Computed properties of Au7AgCoSn3 (Imm2)

This crystal was modelled from Ni7AgCuSn3 (Imm2; itself made from Ni3Sn by substitution) by replacing Ni by Au, then replacing Cu by Co.

Method
Structure relaxed by r2SCAN in our DFT code. Also run on that structure: the hybrid HSE06 (our DFT code).

Computing times, on virtual CPUs of a shared AMD EPYC server
Method | k-points | One run
r2SCAN (our DFT code) | 7×7×7 | 2.9 min on 4 CPUs
r2SCAN (VASP) | 7×7×7 | not given
HSE06 (our DFT code) | 7×7×7 | 3.3 min on 16 CPUs
HISS (our DFT code) | 7×7×7 | 3 min on 16 CPUs
PBEsol+DMFT (w2dynamics) | 8×8×8 | not given
One run is the wall time to compute the 12-atom cell from scratch, at fixed geometry with those k-points, plus any analysis of its bands, orbitals and charges, which differs between methods. DMFT's k-points and times are for primitive cells, which can have fewer atoms, and one run covers its bands and all the iterations of its loop.

r2SCAN tends to overstate a metal's moments. HSE06 tends to make a metal's bands too wide and its moments too large, so a GGA is often nearer to measurement. The density of states is a broadened average over interpolated bands, and can be 20% or more from the value at the Fermi level itself. Bulk Au7AgCoSn3 was computed with parallel spins. At its relaxed geometry under PBEsol, the lower of two antiparallel starts ends within 15 meV per magnetic atom, so the true order is left open. That test may not hold for r2SCAN, which finds much larger moments.

Structure
The crystal is orthorhombic (Imm2). Its primitive cell in fractional coordinates:
a, b, c = 4.223, 4.281, 12.626 Å; α, β, γ = 99.76°, 80.37°, 90°
Au 0.9126 0.5874 0.1747
Au 0.172 0.828 0.656
Au 0.2515 0.2485 0.4969
Au 0.085 0.415 0.83
Au 0.4999 0.5001 0.0002
Au 0.5863 0.9137 0.8275
Au 0.4151 0.0849 0.1697
Co 0.7481 0.7519 0.5037
Ag 0.8303 0.1697 0.3394
Sn 0.0001 0.9999 0.9999
Sn 0.3281 0.6719 0.3439
Sn 0.6709 0.3291 0.6581

Properties
Property | Method and value
Formation energy (eV/atom) | r2SCAN gives 0.057
Spin moment per atom (μB) | r2SCAN gives 0.16, HSE06 gives 0.15
Volume per atom (Å³) | r2SCAN gives 18.47
Density of states within 0.4 eV of E_F (states/eV per atom) | r2SCAN gives 0.33, HSE06 gives 0.27

It has no band gap in r2SCAN. It has none in HSE06 or HISS either. With 10×10×10 k-points in place of 7×7×7, r2SCAN gives a spin moment per atom of 0.12 μB and a density of states within 0.4 eV of E_F of 0.39 states/eV per atom. Local-orbital PBEsol in the program SIESTA disagrees on the density of states within 0.4 eV of E_F, giving 0.50 states/eV per atom. OptB88-vdW in the program VASP disagrees on the density of states within 0.4 eV of E_F, giving 0.49 states/eV per atom. Dynamical mean-field theory (PBEsol+DMFT in w2dynamics; U = 7.3 eV and J = 0.88 eV on Co d) describes the paramagnet at 600 K. Such results depend on U and J. The paramagnet is a metal whose quasiparticles are damped, so its mass enhancement is rough. It has a mass enhancement of 3.7 and unscreened d moments of up to 1.5 μB.

Stability
At 0 K, the machine-learned potential PET-OMat-S finds no imaginary vibration in a supercell of 48 atoms. In r2SCAN it is unstable against its elements.